Li2PNbS6 (R3)

This crystal was modelled from Li2TaNbS6 (R3; itself made from LiTaO3 by substitution) by replacing Ta by P.

Structure relaxed by PBE in the program GPAW.

Computing times, on virtual CPUs of a shared server
Method | k-points | One run
PBE (GPAW) | 6×6×6 | 7.5 min on 2 CPUs
One run is the wall time to compute the 10-atom cell from scratch, at fixed geometry with those k-points, plus any analysis of its bands, orbitals and charges, which differs between methods.

An atom moved by 1.3 Å as the cell relaxed, so its bonds may not be those that it was built with. A machine-learned potential finds that this structure, once disturbed, distorts and gains at least 9 meV per atom. The formation energy's elemental references include orthorhombic P and the S8 molecule.

The crystal is trigonal, R3 (No. 146, hexagonal axes), with a = 6.326 Å, c = 19.456 Å. Its sites are Li 3a (0, 0, 0.7366), 3a (0, 0, 0.1862); S 9b (0.3129, 0.3361, 0.1163), 9b (0.3669, 0.0061, 0.2727); Nb 3a (0, 0, 0.4986); P 3a (0, 0, 0.9352). Nb has 3 S at 2.24 Å; P has 3 S at 1.99 Å.

Property | PBE
Band gap (eV) | 0.91
Formation energy (eV/atom) | −0.656
Volume per atom (Å³) | 22.47

In PBE the gap is indirect; the valence edge is mainly S p; the conduction edge is mainly P p and S p. The machine-learned potential SevenNet-l3i5 has no result, as it relaxes the crystal to another structure.